Crystal record: InB2P3 (P-6m2)

This crystal was built from AlB2N3 (P-6m2; itself made from BN by substitution) by replacing N by Sb, then replacing Al by In, then replacing Sb by P.

Method
The geometry is from PBE+D3(BJ) (GPAW, 550 eV cutoff) under symmetry constraints.

Computing times, on virtual CPUs of a shared server
Method | k-points | One run
PBE+D3(BJ) (GPAW) | 11×11×2 | 98 s on 4 CPUs
r2SCAN+D3(BJ) (VASP) | 11×11×2 | not given
One run is the wall time to compute the 12-atom cell from scratch, at fixed geometry with those k-points, plus any analysis of its bands, orbitals and charges, which differs between methods.

A machine-learned potential finds that this structure, once disturbed, distorts and gains at least 193 meV per atom. The density of states is a broadened average over interpolated bands, and can be 20% or more from the value at the Fermi level itself. The formation energy's elemental references include orthorhombic P.

Structure
The crystal is hexagonal (P-6m2). Its primitive cell in JSON:
{"lattice_angstrom": [[3.2496, 0.0, 0.0], [-1.6248, 2.8142, 0.0], [0.0, 0.0, 21.0056]], "species": ["B", "B", "B", "B", "P", "P", "P", "P", "P", "P", "In", "In"], "fractional": [[0.0, 0.0, 0.0], [0.0, 0.0, 0.5], [0.0, 0.0, 0.3372], [0.0, 0.0, 0.6628], [0.6667, 0.3333, 0.0], [0.3333, 0.6667, 0.1408], [0.6667, 0.3333, 0.3577], [0.3333, 0.6667, 0.5], [0.6667, 0.3333, 0.6423], [0.3333, 0.6667, 0.8592], [0.0, 0.0, 0.2266], [0.0, 0.0, 0.7734]]}

Properties
Method | Formation energy (eV/atom) | Volume per atom (Å³) | Density of states within 0.4 eV of E_F (states/eV per atom)
PBE+D3(BJ) | 0.238 | 16.01 | 0.29

It has no band gap in PBE+D3(BJ), and the states at the Fermi level are mainly P p.

Stability
In PBE+D3(BJ) it is unstable against its elements.